Relaxed structures: MgVF6

Biaxial strain was applied to MgVF6 in the (100) plane. Positive strain is tensile. Indices refer to the conventional cell of the ordered crystal (C2/m). The atoms and the rest of the lattice relaxed, so that the only stress is the imposed one.

MgVF6 (C2/m), spin-polarized, relaxed in r2SCAN:
{"group": "C2/m", "cell": {"a": 17.136, "b": 5.447, "c": 7.497, "beta": 115.68}, "sites": [["F", "4i", 0.0358, 0, 0.8128], ["F", "4i", 0.1317, 0.5, 0.9059], ["F", "4i", 0.1987, 0.5, 0.4268], ["F", "8j", 0.0825, 0.2494, 0.1328], ["F", "8j", 0.0848, 0.2412, 0.5323], ["F", "8j", 0.2466, 0.2528, 0.1964], ["Mg", "2c", 0, 0, 0.5], ["Mg", "4i", 0.1575, 0.5, 0.6548], ["V", "2a", 0, 0, 0], ["V", "4i", 0.1713, 0.5, 0.1693]]}

MgVF6 (C2/m), spin-polarized, relaxed in PBEsol:
{"group": "C2/m", "cell": {"a": 17.294, "b": 5.442, "c": 7.592, "beta": 115.52}, "sites": [["F", "4i", 0.0322, 0, 0.8077], ["F", "4i", 0.1365, 0.5, 0.9091], ["F", "4i", 0.1949, 0.5, 0.4231], ["F", "8j", 0.0819, 0.2513, 0.1252], ["F", "8j", 0.0857, 0.2403, 0.539], ["F", "8j", 0.2441, 0.2542, 0.2015], ["Mg", "2c", 0, 0, 0.5], ["Mg", "4i", 0.1579, 0.5, 0.6557], ["V", "2a", 0, 0, 0], ["V", "4i", 0.1691, 0.5, 0.1685]]}

MgVF6 (C2/m), spin-polarized, relaxed in HSE06:
{"group": "C2/m", "cell": {"a": 17.802, "b": 5.445, "c": 7.77, "beta": 115.8}, "sites": [["F", "4i", 0.0169, 0, 0.7958], ["F", "4i", 0.1486, 0.5, 0.9248], ["F", "4i", 0.1794, 0.5, 0.4049], ["F", "8j", 0.0825, 0.2482, 0.1073], ["F", "8j", 0.0848, 0.2408, 0.5614], ["F", "8j", 0.246, 0.2539, 0.2222], ["Mg", "2c", 0, 0, 0.5], ["Mg", "4i", 0.1571, 0.5, 0.6562], ["V", "2a", 0, 0, 0], ["V", "4i", 0.1713, 0.5, 0.1704]]}

MgVF6 (C2/m), -2% biaxial strain in the (100) plane, spin-polarized, relaxed in r2SCAN:
{"group": "C2/m", "cell": {"a": 17.181, "b": 5.338, "c": 7.348, "beta": 115.18}, "sites": [["F", "4i", 0.0391, 0, 0.8144], ["F", "4i", 0.1287, 0.5, 0.9017], ["F", "4i", 0.2027, 0.5, 0.4339], ["F", "8j", 0.0824, 0.2501, 0.1384], ["F", "8j", 0.0847, 0.2416, 0.5272], ["F", "8j", 0.246, 0.251, 0.1912], ["Mg", "2c", 0, 0, 0.5], ["Mg", "4i", 0.158, 0.5, 0.6557], ["V", "2a", 0, 0, 0], ["V", "4i", 0.171, 0.5, 0.17]]}

MgVF6 (C2/m), -2% biaxial strain in the (100) plane, spin-polarized, relaxed in PBEsol:
{"group": "C2/m", "cell": {"a": 17.295, "b": 5.334, "c": 7.438, "beta": 115.07}, "sites": [["F", "4i", 0.0368, 0, 0.8109], ["F", "4i", 0.1323, 0.5, 0.9039], ["F", "4i", 0.2, 0.5, 0.4307], ["F", "8j", 0.0819, 0.2516, 0.1327], ["F", "8j", 0.0855, 0.2408, 0.531], ["F", "8j", 0.2436, 0.2519, 0.1942], ["Mg", "2c", 0, 0, 0.5], ["Mg", "4i", 0.1584, 0.5, 0.6564], ["V", "2a", 0, 0, 0], ["V", "4i", 0.1689, 0.5, 0.1692]]}

MgVF6 (C2/m), -2% biaxial strain in the (100) plane, spin-polarized, relaxed in HSE06:
{"group": "C2/m", "cell": {"a": 17.728, "b": 5.337, "c": 7.6, "beta": 115.35}, "sites": [["F", "4i", 0.0264, 0, 0.8044], ["F", "4i", 0.1401, 0.5, 0.9156], ["F", "4i", 0.189, 0.5, 0.4169], ["F", "8j", 0.0823, 0.2491, 0.1219], ["F", "8j", 0.0846, 0.2413, 0.5468], ["F", "8j", 0.2456, 0.252, 0.2079], ["Mg", "2c", 0, 0, 0.5], ["Mg", "4i", 0.1577, 0.5, 0.6564], ["V", "2a", 0, 0, 0], ["V", "4i", 0.1711, 0.5, 0.1701]]}

MgVF6 (C2/m), -1% biaxial strain in the (100) plane, spin-polarized, relaxed in r2SCAN:
{"group": "C2/m", "cell": {"a": 17.155, "b": 5.392, "c": 7.423, "beta": 115.43}, "sites": [["F", "4i", 0.0375, 0, 0.8137], ["F", "4i", 0.1301, 0.5, 0.9037], ["F", "4i", 0.2008, 0.5, 0.4304], ["F", "8j", 0.0825, 0.2498, 0.1357], ["F", "8j", 0.0847, 0.2414, 0.5296], ["F", "8j", 0.2463, 0.2518, 0.1937], ["Mg", "2c", 0, 0, 0.5], ["Mg", "4i", 0.1577, 0.5, 0.6552], ["V", "2a", 0, 0, 0], ["V", "4i", 0.1711, 0.5, 0.1696]]}

MgVF6 (C2/m), -1% biaxial strain in the (100) plane, spin-polarized, relaxed in PBEsol:
{"group": "C2/m", "cell": {"a": 17.285, "b": 5.388, "c": 7.514, "beta": 115.3}, "sites": [["F", "4i", 0.0347, 0, 0.8096], ["F", "4i", 0.1342, 0.5, 0.9064], ["F", "4i", 0.1976, 0.5, 0.427], ["F", "8j", 0.0819, 0.2514, 0.1292], ["F", "8j", 0.0856, 0.2406, 0.5346], ["F", "8j", 0.2439, 0.2531, 0.1976], ["Mg", "2c", 0, 0, 0.5], ["Mg", "4i", 0.1582, 0.5, 0.656], ["V", "2a", 0, 0, 0], ["V", "4i", 0.169, 0.5, 0.1688]]}

MgVF6 (C2/m), -1% biaxial strain in the (100) plane, spin-polarized, relaxed in HSE06:
{"group": "C2/m", "cell": {"a": 17.727, "b": 5.391, "c": 7.678, "beta": 115.59}, "sites": [["F", "4i", 0.0237, 0, 0.8025], ["F", "4i", 0.1424, 0.5, 0.9187], ["F", "4i", 0.1861, 0.5, 0.4127], ["F", "8j", 0.0823, 0.2487, 0.1176], ["F", "8j", 0.0847, 0.2411, 0.5513], ["F", "8j", 0.2458, 0.2528, 0.2122], ["Mg", "2c", 0, 0, 0.5], ["Mg", "4i", 0.1574, 0.5, 0.6562], ["V", "2a", 0, 0, 0], ["V", "4i", 0.1712, 0.5, 0.1701]]}

MgVF6 (C2/m), +1% biaxial strain in the (100) plane, spin-polarized, relaxed in r2SCAN:
{"group": "C2/m", "cell": {"a": 17.136, "b": 5.501, "c": 7.573, "beta": 115.92}, "sites": [["F", "4i", 0.0335, 0, 0.8113], ["F", "4i", 0.1335, 0.5, 0.9083], ["F", "4i", 0.1961, 0.5, 0.4228], ["F", "8j", 0.0826, 0.2489, 0.1293], ["F", "8j", 0.0849, 0.2411, 0.5357], ["F", "8j", 0.2468, 0.2537, 0.1996], ["Mg", "2c", 0, 0, 0.5], ["Mg", "4i", 0.1573, 0.5, 0.6543], ["V", "2a", 0, 0, 0], ["V", "4i", 0.1713, 0.5, 0.1689]]}

MgVF6 (C2/m), +1% biaxial strain in the (100) plane, spin-polarized, relaxed in PBEsol:
{"group": "C2/m", "cell": {"a": 17.295, "b": 5.497, "c": 7.666, "beta": 115.75}, "sites": [["F", "4i", 0.0296, 0, 0.8058], ["F", "4i", 0.1386, 0.5, 0.9119], ["F", "4i", 0.1919, 0.5, 0.4189], ["F", "8j", 0.0819, 0.2507, 0.1211], ["F", "8j", 0.0858, 0.2401, 0.5434], ["F", "8j", 0.2445, 0.2556, 0.2054], ["Mg", "2c", 0, 0, 0.5], ["Mg", "4i", 0.1577, 0.5, 0.6553], ["V", "2a", 0, 0, 0], ["V", "4i", 0.1691, 0.5, 0.1681]]}

MgVF6 (C2/m), +1% biaxial strain in the (100) plane, spin-polarized, relaxed in HSE06:
{"group": "C2/m", "cell": {"a": 17.823, "b": 5.5, "c": 7.833, "beta": 116.02}, "sites": [["F", "4i", 0.0111, 0, 0.7902], ["F", "4i", 0.1537, 0.5, 0.93], ["F", "4i", 0.1736, 0.5, 0.3984], ["F", "8j", 0.0825, 0.2477, 0.0986], ["F", "8j", 0.0849, 0.2406, 0.5699], ["F", "8j", 0.2461, 0.255, 0.2308], ["Mg", "2c", 0, 0, 0.5], ["Mg", "4i", 0.1568, 0.5, 0.656], ["V", "2a", 0, 0, 0], ["V", "4i", 0.1713, 0.5, 0.1707]]}

MgVF6 (C2/m), +2% biaxial strain in the (100) plane, spin-polarized, relaxed in r2SCAN:
{"group": "C2/m", "cell": {"a": 17.137, "b": 5.556, "c": 7.648, "beta": 116.14}, "sites": [["F", "4i", 0.0313, 0, 0.8098], ["F", "4i", 0.1354, 0.5, 0.9108], ["F", "4i", 0.1935, 0.5, 0.4188], ["F", "8j", 0.0827, 0.2483, 0.1258], ["F", "8j", 0.085, 0.241, 0.5393], ["F", "8j", 0.2471, 0.2548, 0.2028], ["Mg", "2c", 0, 0, 0.5], ["Mg", "4i", 0.157, 0.5, 0.654], ["V", "2a", 0, 0, 0], ["V", "4i", 0.1714, 0.5, 0.1687]]}

MgVF6 (C2/m), +2% biaxial strain in the (100) plane, spin-polarized, relaxed in PBEsol:
{"group": "C2/m", "cell": {"a": 17.315, "b": 5.552, "c": 7.742, "beta": 115.97}, "sites": [["F", "4i", 0.0264, 0, 0.8033], ["F", "4i", 0.1413, 0.5, 0.915], ["F", "4i", 0.1884, 0.5, 0.4144], ["F", "8j", 0.0819, 0.2503, 0.1164], ["F", "8j", 0.0859, 0.24, 0.5486], ["F", "8j", 0.2447, 0.257, 0.21], ["Mg", "2c", 0, 0, 0.5], ["Mg", "4i", 0.1574, 0.5, 0.6549], ["V", "2a", 0, 0, 0], ["V", "4i", 0.1692, 0.5, 0.1678]]}

MgVF6 (C2/m), +2% biaxial strain in the (100) plane, other dimensions held, spin-polarized, relaxed in r2SCAN:
{"group": "C2/m", "cell": {"a": 17.205, "b": 5.556, "c": 7.649, "beta": 116.13}, "sites": [["F", "4i", 0.0303, 0, 0.8085], ["F", "4i", 0.1362, 0.5, 0.9114], ["F", "4i", 0.1925, 0.5, 0.4184], ["F", "8j", 0.0826, 0.2484, 0.1245], ["F", "8j", 0.0849, 0.2409, 0.5409], ["F", "8j", 0.2469, 0.255, 0.2042], ["Mg", "2c", 0, 0, 0.5], ["Mg", "4i", 0.1569, 0.5, 0.6539], ["V", "2a", 0, 0, 0], ["V", "4i", 0.1714, 0.5, 0.1688]]}

MgVF6 (C2/m), +2% biaxial strain in the (100) plane, other dimensions held, spin-polarized, relaxed in PBEsol:
{"group": "C2/m", "cell": {"a": 17.352, "b": 5.552, "c": 7.742, "beta": 115.96}, "sites": [["F", "4i", 0.0257, 0, 0.8024], ["F", "4i", 0.1417, 0.5, 0.9153], ["F", "4i", 0.1878, 0.5, 0.4141], ["F", "8j", 0.0819, 0.2502, 0.1155], ["F", "8j", 0.0859, 0.2399, 0.5496], ["F", "8j", 0.2446, 0.2571, 0.2109], ["Mg", "2c", 0, 0, 0.5], ["Mg", "4i", 0.1574, 0.5, 0.6548], ["V", "2a", 0, 0, 0], ["V", "4i", 0.1691, 0.5, 0.1677]]}
